MgPd2Ag (F-43m)

This crystal was modelled from MgPd2Ag (P4/mmm) by relaxing it anew from a structure of space group F-43m.

r2SCAN: meta-GGA DFT (our DFT code), gave the structure
HSE06: hybrid DFT (our DFT code), relaxed for itself
PBEsol: plane-wave DFT (our DFT code), relaxed for itself
MACE-MPA-0: machine-learned potential, relaxed for itself

Computing times, on virtual CPUs of a shared AMD EPYC server
Method | k-points | One run
r2SCAN (our DFT code) | 9×9×9 | 18 s on 1 CPU
r2SCAN (GPAW) | 9×9×9 | not given
PBEsol (our DFT code) | 9×9×9 | 16 s on 1 CPU
HSE06 (our DFT code) | 7×7×7 | 46 s on 2 CPUs
MACE-MPA-0 | n/a | under 1 s on 1 CPU
One run is the wall time to compute the 4-atom cell from scratch, at fixed geometry with those k-points, plus any analysis of its bands, orbitals and charges, which differs between methods.

A machine-learned potential finds that this structure, once disturbed, distorts and gains at least 48 meV per atom. The Fermi velocity is from interpolated bands, which at times puts it 10 to 20% too low. HSE06 tends to make a metal's bands too wide and its moments too large, so a GGA is often nearer to measurement. The density of states is a broadened average over interpolated bands, and can be 20% or more from the value at the Fermi level itself.

{"space_group": "F-43m (No. 216)", "abc_angstrom": [6.346, 6.346, 6.346], "angles": [90, 90, 90], "sites": [["Mg", "4a", 0, 0, 0], ["Pd", "4b", 0, 0, 0.5], ["Pd", "4c", 0.25, 0.25, 0.25], ["Ag", "4d", 0.25, 0.25, 0.75]]}

Property | r2SCAN | HSE06 | PBEsol | MACE-MPA-0
Formation energy (eV/atom) | −0.354 | −0.471 | −0.348 | −0.365
Volume per atom (Å³) | 15.97 | 16.17 | 15.65 | 16.56
Density of states at E_F (states/eV per atom) | 0.31 | 0.29 | 0.34 | n/a
Highest phonon at Γ (cm⁻¹) | n/a | 230 | 247 | 221
Mean Fermi velocity (10⁵ m/s) | 8.2 | 9.4 | 7.6 | n/a

It has no band gap in r2SCAN. It has none in HSE06 either. The force field EAM disagrees on the highest TO phonon at Γ, giving 312 cm⁻¹.

At 0 K, r2SCAN finds it unstable against strain. In r2SCAN another structure, of space group P4/mmm, lies 91 meV/atom lower.